Relaxed structures from a DFT study of interstitial Cr in ZrO2 (Pca21)

They can include metastable forms and reference structures, such as a clean host or a free molecule. Learned potentials proposed many of the starting structures, and made any amorphous part.

A periodic cell (CrO64Zr32, charge +6), relaxed in DD-RSH-CAM:
97
Lattice="10.5722 0 0 5.2861 -10.1442 0 5.2861 0 -10.1948" pbc="T T T"
Zr 16.534 -9.025 -10.191
Zr 18.713 -6.187 -10.187
Zr 10.734 -3.815 -10.189
Zr 8.014 -1.421 -10.177
Zr 13.511 -1.287 -10.132
Cr 13.868 -8.704 -9.926
O 12.629 -9.78 -9.15
O 17.726 -10.099 -8.913
O 11.944 -5.181 -8.868
O 17.278 -5.187 -8.862
O 14.617 -4.922 -8.905
O 9.332 -4.799 -8.882
O 20.367 -10.077 -8.811
O 15.097 -9.634 -8.777
O 13.7 -7.389 -8.618
O 6.2 -2.638 -8.646
O 8.671 -7.291 -8.466
O 11.375 -2.72 -8.495
O 16.76 -7.77 -8.368
O 14.049 -2.29 -8.39
O 8.718 -2.114 -8.428
O 11.278 -7.86 -8.309
Zr 10.281 -6.105 -7.556
Zr 15.655 -6.097 -7.563
Zr 7.758 -3.811 -7.632
Zr 12.993 -3.825 -7.586
Zr 10.455 -1.207 -7.54
Zr 18.547 -8.877 -7.394
Zr 5.164 -1.345 -7.45
Zr 13.184 -8.809 -7.179
O 11.753 -0.086 -6.374
O 6.472 -0.04 -6.447
O 14.411 -10.092 -6.252
O 6.386 -5.178 -6.336
O 11.675 -5.195 -6.315
O 14.351 -4.953 -6.349
O 9.012 -4.938 -6.326
O 9.12 -10.082 -6.223
O 14.865 -7.511 -6.188
O 9.67 -7.435 -6.001
O 7.011 -2.723 -6.022
O 9.746 -2.322 -5.952
O 12.372 -2.794 -5.921
O 17.647 -7.864 -5.809
O 4.437 -2.327 -5.825
O 12.328 -7.845 -5.676
Zr 15.988 -8.964 -5.069
Zr 10.653 -8.968 -5.006
Zr 8.06 -6.281 -5.001
Zr 13.335 -6.215 -5.014
Zr 5.416 -3.891 -5.005
Zr 10.671 -3.867 -5.021
Zr 8.056 -1.275 -5.042
Zr 13.32 -1.27 -5.005
O 6.716 -0.179 -3.862
O 14.651 -10.015 -3.768
O 11.995 -5.279 -3.768
O 6.74 -5.217 -3.782
O 9.399 -4.986 -3.788
O 14.651 -4.946 -3.805
O 11.978 -0.167 -3.835
O 9.344 -10.011 -3.681
O 14.032 -7.348 -3.403
O 11.373 -2.827 -3.377
O 8.727 -2.312 -3.404
O 6.05 -7.92 -3.312
O 8.714 -7.354 -3.317
O 6.089 -2.815 -3.344
O 3.423 -2.28 -3.309
O 11.304 -7.983 -3.225
Zr 7.732 -8.99 -2.623
Zr 13.123 -8.996 -2.608
Zr 13.058 -3.924 -2.561
Zr 5.131 -6.279 -2.512
Zr 10.445 -6.318 -2.515
Zr 7.804 -3.879 -2.531
Zr 5.16 -1.238 -2.541
Zr 10.428 -1.214 -2.538
O 6.484 -5.202 -1.25
O 9.163 -4.956 -1.273
O 3.863 -4.89 -1.264
O 6.58 -0.251 -1.302
O 1.172 -0.184 -1.276
O 14.438 -9.982 -1.205
O 11.765 -5.298 -1.227
O 9.015 -9.908 -1.058
O 12.436 -2.93 -0.863
O 7.249 -7.872 -0.758
O 12.602 -7.85 -0.842
O 4.612 -7.266 -0.752
O 7.218 -2.876 -0.759
O 9.835 -2.295 -0.845
O 4.505 -2.181 -0.783
O 9.793 -7.504 -0.542
Zr 5.415 -8.991 -0.044
Zr 7.98 -6.009 -0.006
Zr 10.743 -3.915 -0.017

A periodic cell (CrO64Zr32, charge +5, net moment 1 μB), relaxed in DD-RSH-CAM:
97
Lattice="10.5722 0 0 5.2861 -10.1442 0 5.2861 0 -10.1948" pbc="T T T"
Zr 18.735 -6.152 -10.158
Zr 13.322 -6.048 -10.184
Zr 16.023 -3.886 -10.184
Zr 10.769 -3.807 -10.17
Zr 10.684 -8.929 -10.148
Zr 7.987 -1.507 -10.067
Zr 13.513 -1.259 -10.123
Zr 16.643 -8.87 -10.048
Cr 13.87 -8.845 -10.023
O 12.616 -9.807 -9.171
O 15.07 -9.937 -9.074
O 17.787 -10.086 -8.855
O 12.086 -5.128 -8.876
O 14.74 -5.075 -8.91
O 17.39 -5.073 -8.861
O 9.46 -4.884 -8.87
O 15.109 -0.089 -8.912
O 13.951 -7.618 -8.754
O 6.306 -2.511 -8.729
O 8.766 -7.354 -8.544
O 11.449 -2.677 -8.53
O 14.145 -2.427 -8.488
O 11.365 -7.829 -8.356
O 8.803 -2.246 -8.426
O 16.785 -7.745 -8.347
Zr 10.376 -6.283 -7.596
Zr 15.781 -6.219 -7.561
Zr 7.841 -3.848 -7.57
Zr 10.478 -1.199 -7.581
Zr 13.041 -3.837 -7.55
Zr 5.152 -1.371 -7.48
Zr 18.47 -8.741 -7.326
Zr 13.001 -8.724 -7.226
O 6.406 -0.033 -6.452
O 14.329 -10.057 -6.373
O 11.666 -0.032 -6.376
O 9.052 -10.094 -6.253
O 6.432 -5.176 -6.319
O 11.696 -5.2 -6.321
O 9.05 -4.952 -6.298
O 14.381 -4.945 -6.338
O 14.747 -7.489 -6.196
O 6.968 -2.703 -6.054
O 9.522 -7.501 -6.037
O 12.328 -2.769 -5.951
O 9.713 -2.31 -5.976
O 4.382 -2.35 -5.865
O 17.517 -7.782 -5.782
O 12.19 -7.779 -5.708
Zr 15.871 -8.945 -5.105
Zr 8.034 -1.242 -5.096
Zr 10.578 -8.993 -5.006
Zr 8.042 -6.234 -4.98
Zr 13.318 -6.194 -5.027
Zr 5.385 -3.889 -5.028
Zr 10.647 -3.874 -5.049
Zr 13.286 -1.267 -5.012
O 6.665 -0.188 -3.877
O 11.915 -0.156 -3.878
O 14.591 -10.011 -3.818
O 11.966 -5.266 -3.764
O 6.705 -5.196 -3.765
O 9.379 -4.978 -3.769
O 14.615 -4.928 -3.805
O 9.291 -10.013 -3.679
O 8.681 -2.302 -3.454
O 14.001 -7.352 -3.441
O 11.339 -2.804 -3.409
O 11.262 -7.97 -3.279
O 5.989 -7.898 -3.32
O 8.666 -7.345 -3.325
O 6.042 -2.816 -3.35
O 3.398 -2.275 -3.337
Zr 7.624 -8.975 -2.681
Zr 13.062 -8.996 -2.61
Zr 13.022 -3.904 -2.575
Zr 5.095 -6.25 -2.512
Zr 10.434 -6.334 -2.499
Zr 7.789 -3.854 -2.521
Zr 5.155 -1.242 -2.517
Zr 10.385 -1.191 -2.541
O 9.135 -4.953 -1.252
O 3.844 -4.86 -1.262
O 1.07 -0.083 -1.318
O 6.479 -0.146 -1.284
O 14.357 -9.982 -1.227
O 11.724 -5.268 -1.207
O 6.494 -5.218 -1.226
O 8.865 -9.907 -1.122
O 12.632 -7.77 -0.921
O 12.393 -2.889 -0.916
O 9.803 -2.312 -0.893
O 4.631 -7.242 -0.778
O 7.173 -2.807 -0.827
O 4.464 -2.188 -0.781
O 7.302 -7.916 -0.726
O 9.824 -7.574 -0.653

A periodic cell (CrO64Zr32, charge +2, net moment 2 μB), relaxed in DD-RSH-CAM:
97
Lattice="10.5722 0 0 5.2861 -10.1442 0 5.2861 0 -10.1948" pbc="T T T"
Zr 18.701 -6.216 -10.176
Zr 10.746 -3.854 -10.173
Zr 16.031 -3.877 -10.189
Zr 13.465 -1.216 -10.165
Zr 10.758 -8.925 -10.134
Zr 16.399 -8.928 -10.102
Zr 8.113 -1.348 -10.134
Cr 13.917 -8.748 -9.994
O 12.508 -9.9 -9.096
O 15.015 -10.084 -9.021
O 20.243 -10.11 -8.883
O 12.04 -5.189 -8.891
O 17.332 -5.177 -8.896
O 9.402 -4.889 -8.892
O 14.686 -4.943 -8.907
O 12.344 -0.048 -8.868
O 13.922 -7.402 -8.555
O 8.698 -7.305 -8.455
O 6.121 -2.71 -8.521
O 16.693 -7.845 -8.369
O 11.347 -2.797 -8.448
O 13.992 -2.296 -8.4
O 8.701 -2.248 -8.401
O 11.299 -7.865 -8.328
Zr 10.38 -6.252 -7.609
Zr 15.701 -6.254 -7.63
Zr 7.773 -3.882 -7.613
Zr 13.028 -3.869 -7.588
Zr 10.454 -1.211 -7.599
Zr 18.426 -8.866 -7.495
Zr 5.081 -1.315 -7.506
Zr 12.999 -8.793 -7.336
O 14.348 -10.029 -6.371
O 6.406 -0.095 -6.415
O 11.704 -0.121 -6.354
O 9.057 -10.047 -6.295
O 6.425 -5.24 -6.349
O 11.717 -5.225 -6.33
O 9.063 -4.924 -6.328
O 14.379 -4.931 -6.348
O 14.94 -7.406 -6.027
O 9.712 -7.369 -5.917
O 7.091 -2.808 -5.917
O 12.409 -2.835 -5.88
O 9.779 -2.26 -5.874
O 17.678 -7.897 -5.803
O 4.466 -2.286 -5.818
O 12.339 -7.855 -5.708
Zr 15.949 -8.953 -5.103
Zr 8.059 -1.228 -5.081
Zr 10.631 -8.964 -5.029
Zr 8.065 -6.262 -5.035
Zr 13.353 -6.205 -5.025
Zr 5.423 -3.909 -5.046
Zr 10.68 -3.884 -5.046
Zr 13.304 -1.238 -5.039
O 6.69 -0.174 -3.851
O 9.318 -10 -3.773
O 14.622 -9.984 -3.817
O 6.724 -5.208 -3.795
O 12 -5.242 -3.782
O 9.375 -4.954 -3.789
O 14.646 -4.925 -3.802
O 11.954 -0.176 -3.836
O 8.654 -2.237 -3.353
O 11.265 -7.964 -3.263
O 5.992 -7.912 -3.341
O 8.663 -7.327 -3.32
O 13.972 -7.307 -3.348
O 6.008 -2.832 -3.308
O 11.299 -2.836 -3.329
O 3.36 -2.235 -3.303
Zr 7.696 -8.986 -2.627
Zr 13.07 -8.98 -2.58
Zr 5.119 -6.277 -2.508
Zr 10.407 -6.317 -2.493
Zr 13.031 -3.889 -2.541
Zr 7.761 -3.846 -2.534
Zr 5.114 -1.192 -2.521
Zr 10.402 -1.167 -2.525
O 8.961 -10.012 -1.266
O 6.484 -5.199 -1.254
O 3.833 -4.898 -1.264
O 9.138 -4.887 -1.27
O 6.52 -0.19 -1.273
O 1.108 -0.107 -1.282
O 14.389 -9.97 -1.247
O 11.741 -5.243 -1.242
O 12.603 -7.837 -0.862
O 7.239 -7.829 -0.813
O 7.216 -2.851 -0.755
O 12.464 -2.876 -0.805
O 4.552 -2.226 -0.781
O 9.845 -2.245 -0.803
O 9.824 -7.381 -0.698
O 4.626 -7.253 -0.74
Zr 8.055 -6.075 -0.019

A periodic cell (CrO64Zr32, charge +1, net moment 1 μB), relaxed in DD-RSH-CAM:
97
Lattice="10.5722 0 0 5.2861 -10.1442 0 5.2861 0 -10.1948" pbc="T T T"
Zr 10.719 -8.931 -10.153
Zr 18.676 -6.236 -10.175
Zr 10.739 -3.865 -10.164
Zr 16.033 -3.868 -10.185
Zr 8.124 -1.295 -10.158
Zr 13.424 -1.209 -10.168
Zr 16.256 -8.953 -10.125
Cr 13.767 -8.73 -9.947
O 12.34 -10.031 -9.052
O 20.114 -10.054 -8.872
O 14.877 -10.038 -8.921
O 12.03 -5.196 -8.889
O 17.328 -5.183 -8.898
O 9.399 -4.908 -8.899
O 14.685 -4.905 -8.906
O 12.209 -0.112 -8.872
O 13.908 -7.316 -8.48
O 6.089 -2.748 -8.479
O 11.285 -7.883 -8.374
O 16.665 -7.865 -8.392
O 8.681 -7.308 -8.441
O 11.335 -2.818 -8.427
O 8.705 -2.253 -8.414
O 13.975 -2.263 -8.394
Zr 18.4 -8.914 -7.56
Zr 10.401 -6.264 -7.619
Zr 15.7 -6.258 -7.635
Zr 7.781 -3.879 -7.616
Zr 13.041 -3.871 -7.598
Zr 10.45 -1.208 -7.597
Zr 13.039 -8.897 -7.452
Zr 5.089 -1.27 -7.54
O 6.44 -5.235 -6.355
O 14.39 -4.926 -6.352
O 6.427 -0.127 -6.392
O 9.079 -10.023 -6.31
O 14.381 -10.026 -6.328
O 11.732 -5.222 -6.342
O 9.082 -4.922 -6.34
O 11.729 -0.14 -6.348
O 15.047 -7.354 -5.953
O 9.775 -7.332 -5.885
O 7.146 -2.829 -5.889
O 12.446 -2.841 -5.866
O 9.808 -2.255 -5.865
O 7.16 -7.911 -5.837
O 12.399 -7.875 -5.763
O 4.507 -2.265 -5.842
Zr 15.984 -8.949 -5.093
Zr 8.077 -6.265 -5.061
Zr 13.367 -6.24 -5.054
Zr 5.441 -3.906 -5.059
Zr 10.708 -3.886 -5.057
Zr 8.077 -1.222 -5.063
Zr 13.337 -1.22 -5.051
Zr 10.684 -8.95 -5.048
O 9.36 -10 -3.781
O 14.661 -9.988 -3.797
O 6.745 -5.209 -3.802
O 12.025 -5.238 -3.792
O 9.395 -4.945 -3.797
O 14.677 -4.928 -3.804
O 6.727 -0.161 -3.833
O 12.001 -0.164 -3.827
O 6.01 -7.901 -3.353
O 11.285 -7.943 -3.28
O 8.668 -7.316 -3.328
O 13.968 -7.31 -3.337
O 6.024 -2.823 -3.32
O 11.307 -2.834 -3.324
O 3.376 -2.241 -3.309
O 8.664 -2.233 -3.326
Zr 7.724 -8.96 -2.602
Zr 13.07 -8.966 -2.557
Zr 5.122 -6.273 -2.511
Zr 10.402 -6.301 -2.504
Zr 7.766 -3.857 -2.53
Zr 13.044 -3.889 -2.539
Zr 5.127 -1.194 -2.525
Zr 10.416 -1.177 -2.521
O 6.467 -5.192 -1.26
O 3.818 -4.906 -1.262
O 9.136 -4.887 -1.274
O 6.512 -0.195 -1.274
O 1.135 -0.106 -1.291
O 9.027 -9.988 -1.241
O 14.392 -9.968 -1.236
O 11.737 -5.241 -1.246
O 7.146 -7.808 -0.853
O 12.532 -7.858 -0.833
O 4.564 -7.27 -0.761
O 7.218 -2.852 -0.752
O 12.463 -2.858 -0.806
O 4.569 -2.24 -0.785
O 9.849 -2.225 -0.777
O 9.763 -7.367 -0.719
Zr 8.076 -6.115 0

A periodic cell (CrO64Zr32, net moment 2 μB), relaxed in DD-RSH-CAM:
97
Lattice="10.5722 0 0 5.2861 -10.1442 0 5.2861 0 -10.1948" pbc="T T T"
Zr 18.713 -6.229 -10.184
Zr 16.04 -3.867 -10.177
Zr 10.717 -3.825 -10.165
Zr 13.414 -1.171 -10.179
Zr 10.81 -8.939 -10.1
Zr 16.349 -8.929 -10.098
Zr 8.037 -1.235 -10.123
Cr 13.898 -8.622 -10.045
O 14.695 -10.005 -8.907
O 19.946 -9.972 -8.889
O 17.312 -5.258 -8.923
O 12.017 -5.196 -8.902
O 9.391 -4.906 -8.906
O 14.652 -4.896 -8.923
O 6.611 -0.407 -8.794
O 12.092 -0.218 -8.825
O 13.905 -7.342 -8.546
O 8.667 -7.288 -8.414
O 5.987 -2.943 -8.356
O 11.291 -2.845 -8.389
O 8.656 -2.268 -8.403
O 13.949 -2.243 -8.399
O 11.255 -7.956 -8.327
O 16.666 -7.915 -8.339
Zr 15.674 -6.267 -7.659
Zr 12.939 -9.043 -7.596
Zr 18.401 -8.956 -7.58
Zr 10.392 -6.264 -7.611
Zr 7.747 -3.907 -7.619
Zr 13.033 -3.858 -7.601
Zr 5.091 -1.233 -7.621
Zr 10.412 -1.182 -7.615
O 6.441 -5.261 -6.365
O 11.729 -5.225 -6.354
O 9.091 -4.938 -6.356
O 14.379 -4.944 -6.38
O 9.11 -10.028 -6.326
O 14.383 -10.02 -6.348
O 6.44 -0.179 -6.304
O 11.741 -0.161 -6.343
O 9.805 -7.32 -5.874
O 15.094 -7.324 -5.941
O 9.832 -2.243 -5.853
O 7.209 -7.953 -5.8
O 12.444 -7.909 -5.83
O 7.193 -2.872 -5.835
O 12.468 -2.853 -5.848
O 4.529 -2.267 -5.829
Zr 15.986 -8.955 -5.121
Zr 10.732 -8.942 -5.055
Zr 8.089 -6.273 -5.068
Zr 13.369 -6.276 -5.085
Zr 5.44 -3.899 -5.085
Zr 10.714 -3.885 -5.062
Zr 8.082 -1.205 -5.072
Zr 13.374 -1.226 -5.065
O 9.37 -9.981 -3.789
O 14.679 -9.982 -3.81
O 6.748 -5.215 -3.806
O 12.045 -5.227 -3.819
O 9.391 -4.924 -3.813
O 14.685 -4.917 -3.811
O 6.746 -0.152 -3.803
O 12.001 -0.181 -3.829
O 6.02 -7.911 -3.355
O 11.323 -7.922 -3.304
O 8.693 -7.303 -3.327
O 13.994 -7.298 -3.347
O 6.01 -2.813 -3.306
O 11.303 -2.843 -3.298
O 3.373 -2.213 -3.288
O 8.674 -2.199 -3.299
Zr 7.729 -8.957 -2.655
Zr 13.108 -8.96 -2.566
Zr 7.754 -3.825 -2.562
Zr 5.144 -6.271 -2.517
Zr 10.438 -6.281 -2.514
Zr 13.051 -3.887 -2.547
Zr 5.123 -1.174 -2.508
Zr 10.428 -1.165 -2.507
O 14.421 -9.974 -1.267
O 9.018 -9.941 -1.256
O 11.776 -5.194 -1.277
O 6.477 -5.149 -1.273
O 3.849 -4.884 -1.27
O 9.145 -4.793 -1.298
O 6.546 -0.191 -1.27
O 1.193 -0.1 -1.259
O 12.585 -7.832 -0.862
O 7.227 -7.742 -0.892
O 1.901 -2.84 -0.765
O 4.622 -7.264 -0.744
O 9.882 -7.192 -0.735
O 7.205 -2.836 -0.742
O 4.547 -2.176 -0.748
O 9.873 -2.184 -0.726
Zr 8.071 -6.004 -0.043

A periodic cell (CrO64Zr32, charge +2, net moment 4 μB), relaxed in DD-RSH-CAM:
97
Lattice="10.5722 0 0 5.2861 -10.1442 0 5.2861 0 -10.1948" pbc="T T T"
Zr 18.716 -6.195 -10.173
Zr 16.033 -3.892 -10.193
Zr 10.745 -3.849 -10.177
Zr 13.427 -1.229 -10.168
Zr 10.677 -8.938 -10.147
Zr 16.396 -8.895 -10.137
Zr 8.055 -1.358 -10.116
Cr 13.801 -8.769 -9.975
O 14.881 -10.023 -8.978
O 20.064 -10.017 -8.871
O 12.043 -5.172 -8.9
O 17.331 -5.2 -8.911
O 9.406 -4.898 -8.904
O 14.678 -4.939 -8.913
O 6.874 -0.083 -8.878
O 12.221 -0.075 -8.894
O 13.885 -7.4 -8.531
O 6.087 -2.79 -8.483
O 11.288 -7.895 -8.366
O 16.679 -7.869 -8.377
O 8.693 -7.294 -8.434
O 11.347 -2.782 -8.444
O 8.695 -2.255 -8.4
O 13.997 -2.249 -8.406
Zr 10.396 -6.261 -7.609
Zr 15.699 -6.265 -7.633
Zr 7.769 -3.898 -7.608
Zr 13.049 -3.842 -7.596
Zr 5.157 -1.217 -7.609
Zr 10.434 -1.192 -7.61
Zr 18.424 -8.908 -7.54
Zr 12.954 -8.891 -7.381
O 14.357 -10.017 -6.352
O 6.434 -5.236 -6.37
O 14.391 -4.921 -6.365
O 11.729 -0.133 -6.371
O 9.095 -10.013 -6.306
O 11.738 -5.221 -6.348
O 9.084 -4.927 -6.342
O 6.412 -0.12 -6.316
O 15.023 -7.359 -5.972
O 9.776 -7.334 -5.884
O 7.154 -2.84 -5.881
O 12.447 -2.842 -5.867
O 4.526 -2.253 -5.877
O 9.815 -2.241 -5.866
O 7.158 -7.916 -5.813
O 12.387 -7.882 -5.75
Zr 15.981 -8.953 -5.107
Zr 8.079 -6.263 -5.051
Zr 13.372 -6.217 -5.057
Zr 5.428 -3.88 -5.08
Zr 10.697 -3.884 -5.062
Zr 8.07 -1.225 -5.06
Zr 13.358 -1.228 -5.071
Zr 10.652 -8.95 -5.001
O 9.342 -10 -3.762
O 14.653 -9.98 -3.806
O 6.724 -5.221 -3.808
O 12.011 -5.24 -3.808
O 9.37 -4.931 -3.799
O 14.656 -4.919 -3.823
O 6.72 -0.169 -3.809
O 11.985 -0.187 -3.838
O 6.003 -7.916 -3.344
O 11.3 -7.948 -3.252
O 8.677 -7.326 -3.323
O 13.971 -7.295 -3.336
O 11.303 -2.85 -3.312
O 6.016 -2.829 -3.316
O 3.382 -2.244 -3.325
O 8.665 -2.224 -3.324
Zr 7.703 -8.979 -2.636
Zr 13.093 -8.98 -2.587
Zr 7.76 -3.858 -2.56
Zr 13.044 -3.899 -2.564
Zr 5.128 -6.264 -2.533
Zr 10.416 -6.294 -2.508
Zr 5.111 -1.206 -2.507
Zr 10.415 -1.183 -2.521
O 6.492 -5.195 -1.263
O 11.779 -5.244 -1.262
O 3.855 -4.884 -1.273
O 9.142 -4.865 -1.274
O 6.5 -0.172 -1.263
O 1.106 -0.085 -1.264
O 8.942 -10.012 -1.244
O 14.382 -9.978 -1.24
O 12.613 -7.88 -0.8
O 7.213 -7.811 -0.813
O 4.604 -7.258 -0.759
O 12.464 -2.877 -0.809
O 7.206 -2.847 -0.773
O 4.539 -2.219 -0.763
O 9.864 -2.222 -0.763
O 9.901 -7.3 -0.715
Zr 8.059 -6.052 -0.012

A periodic cell (CrO64Zr32), relaxed in DD-RSH-CAM:
97
Lattice="10.5722 0 0 5.2861 -10.1442 0 5.2861 0 -10.1948" pbc="T T T"
Zr 10.739 -8.933 -10.16
Zr 13.336 -6.19 -10.155
Zr 18.661 -6.248 -10.176
Zr 10.731 -3.868 -10.156
Zr 16.013 -3.88 -10.187
Zr 8.114 -1.278 -10.174
Zr 13.418 -1.203 -10.174
Zr 16.207 -8.961 -10.126
Cr 13.788 -8.691 -9.977
O 12.315 -10.047 -9.058
O 14.847 -10.027 -8.908
O 20.099 -10.039 -8.882
O 12.009 -5.203 -8.87
O 17.321 -5.185 -8.892
O 9.386 -4.903 -8.893
O 14.683 -4.885 -8.887
O 12.186 -0.131 -8.868
O 6.078 -2.754 -8.475
O 11.295 -7.867 -8.39
O 16.669 -7.866 -8.397
O 8.681 -7.303 -8.432
O 13.97 -7.301 -8.441
O 11.329 -2.819 -8.416
O 13.967 -2.251 -8.39
O 8.697 -2.248 -8.415
Zr 18.39 -8.918 -7.576
Zr 10.402 -6.25 -7.616
Zr 15.703 -6.253 -7.63
Zr 7.777 -3.872 -7.616
Zr 13.043 -3.874 -7.601
Zr 5.091 -1.26 -7.551
Zr 10.443 -1.198 -7.6
Zr 13.047 -8.898 -7.504
O 6.43 -0.127 -6.398
O 9.083 -10.016 -6.324
O 14.384 -10.018 -6.332
O 6.447 -5.224 -6.344
O 11.732 -5.216 -6.334
O 9.083 -4.917 -6.338
O 14.389 -4.92 -6.34
O 11.736 -0.142 -6.345
O 7.171 -7.906 -5.855
O 9.789 -7.321 -5.882
O 15.076 -7.334 -5.922
O 7.154 -2.821 -5.889
O 12.457 -2.837 -5.861
O 9.817 -2.25 -5.862
O 12.416 -7.875 -5.782
O 4.518 -2.259 -5.849
Zr 10.698 -8.946 -5.057
Zr 15.995 -8.946 -5.089
Zr 8.082 -6.27 -5.055
Zr 13.372 -6.251 -5.053
Zr 10.716 -3.885 -5.054
Zr 8.084 -1.212 -5.069
Zr 5.446 -3.9 -5.049
Zr 13.344 -1.205 -5.047
O 9.389 -10.016 -3.805
O 14.668 -9.991 -3.801
O 6.76 -5.21 -3.793
O 12.039 -5.233 -3.791
O 9.404 -4.946 -3.793
O 14.695 -4.936 -3.794
O 6.741 -0.157 -3.838
O 12.011 -0.168 -3.813
O 6.004 -7.898 -3.377
O 11.291 -7.939 -3.288
O 8.673 -7.327 -3.337
O 13.966 -7.31 -3.327
O 6.027 -2.825 -3.318
O 11.305 -2.84 -3.321
O 3.378 -2.254 -3.318
O 8.662 -2.237 -3.325
Zr 13.067 -8.962 -2.553
Zr 7.732 -8.958 -2.537
Zr 5.137 -6.284 -2.501
Zr 10.387 -6.307 -2.496
Zr 7.772 -3.867 -2.508
Zr 13.046 -3.892 -2.53
Zr 5.125 -1.191 -2.526
Zr 10.414 -1.184 -2.532
O 9.059 -10.03 -1.263
O 6.435 -5.167 -1.259
O 3.799 -4.917 -1.255
O 9.122 -4.91 -1.264
O 6.522 -0.202 -1.277
O 1.13 -0.128 -1.288
O 14.397 -9.97 -1.244
O 11.726 -5.244 -1.243
O 7.099 -7.773 -0.932
O 12.522 -7.865 -0.834
O 4.549 -7.276 -0.752
O 12.453 -2.858 -0.805
O 4.563 -2.256 -0.788
O 9.839 -2.233 -0.782
O 9.769 -7.374 -0.745
O 7.215 -2.845 -0.743

A periodic cell (CrO64Zr32, charge +1, net moment 3 μB), relaxed in DD-RSH-CAM:
97
Lattice="10.5722 0 0 5.2861 -10.1442 0 5.2861 0 -10.1948" pbc="T T T"
Zr 10.686 -8.935 -10.156
Zr 18.697 -6.215 -10.189
Zr 16.026 -3.871 -10.187
Zr 10.731 -3.849 -10.168
Zr 13.406 -1.197 -10.171
Zr 16.366 -8.926 -10.09
Zr 8.061 -1.308 -10.117
Cr 13.903 -8.696 -10.007
O 14.767 -10.038 -8.908
O 20 -9.999 -8.883
O 12.031 -5.197 -8.905
O 17.318 -5.224 -8.919
O 9.397 -4.911 -8.908
O 14.664 -4.928 -8.921
O 6.769 -0.179 -8.854
O 12.135 -0.201 -8.812
O 13.898 -7.391 -8.521
O 11.29 -7.927 -8.38
O 8.686 -7.308 -8.444
O 6.05 -2.841 -8.428
O 11.313 -2.837 -8.407
O 8.681 -2.275 -8.404
O 13.981 -2.253 -8.402
O 16.678 -7.891 -8.344
Zr 18.402 -8.937 -7.559
Zr 10.399 -6.272 -7.625
Zr 15.692 -6.262 -7.643
Zr 7.765 -3.907 -7.617
Zr 13.041 -3.855 -7.607
Zr 5.13 -1.215 -7.625
Zr 10.439 -1.192 -7.609
Zr 12.961 -8.964 -7.459
O 6.44 -5.245 -6.37
O 11.739 -5.231 -6.355
O 9.093 -4.937 -6.354
O 14.39 -4.928 -6.376
O 9.098 -10.023 -6.321
O 14.362 -10.017 -6.331
O 6.424 -0.149 -6.316
O 11.727 -0.144 -6.331
O 15.068 -7.336 -5.951
O 9.797 -7.329 -5.891
O 7.181 -2.859 -5.856
O 12.463 -2.848 -5.861
O 4.536 -2.249 -5.863
O 7.189 -7.935 -5.801
O 12.427 -7.903 -5.808
O 9.827 -2.242 -5.85
Zr 15.984 -8.949 -5.095
Zr 8.088 -6.27 -5.059
Zr 13.373 -6.237 -5.074
Zr 5.434 -3.882 -5.088
Zr 10.71 -3.89 -5.066
Zr 8.079 -1.222 -5.053
Zr 13.364 -1.226 -5.066
Zr 10.682 -8.949 -5.03
O 9.358 -9.988 -3.776
O 14.668 -9.983 -3.797
O 6.734 -5.217 -3.813
O 12.035 -5.226 -3.819
O 9.382 -4.928 -3.807
O 14.669 -4.915 -3.826
O 6.731 -0.156 -3.807
O 12 -0.181 -3.818
O 13.988 -7.298 -3.36
O 6.013 -7.912 -3.338
O 11.309 -7.926 -3.303
O 8.681 -7.315 -3.324
O 6.013 -2.818 -3.313
O 11.303 -2.841 -3.31
O 3.381 -2.227 -3.31
O 8.667 -2.209 -3.298
Zr 7.717 -8.966 -2.629
Zr 13.088 -8.955 -2.573
Zr 13.046 -3.887 -2.559
Zr 7.753 -3.843 -2.559
Zr 5.132 -6.256 -2.54
Zr 10.425 -6.29 -2.499
Zr 5.122 -1.185 -2.505
Zr 10.424 -1.174 -2.513
O 8.981 -9.996 -1.25
O 6.485 -5.185 -1.273
O 11.765 -5.194 -1.273
O 3.846 -4.888 -1.279
O 9.136 -4.811 -1.286
O 6.534 -0.194 -1.261
O 14.399 -9.955 -1.243
O 1.137 -0.09 -1.249
O 12.578 -7.816 -0.878
O 7.21 -7.804 -0.826
O 4.605 -7.259 -0.767
O 1.896 -2.852 -0.789
O 4.549 -2.206 -0.755
O 9.867 -7.211 -0.735
O 7.205 -2.851 -0.747
O 9.863 -2.189 -0.74
Zr 8.067 -6.041 -0.043
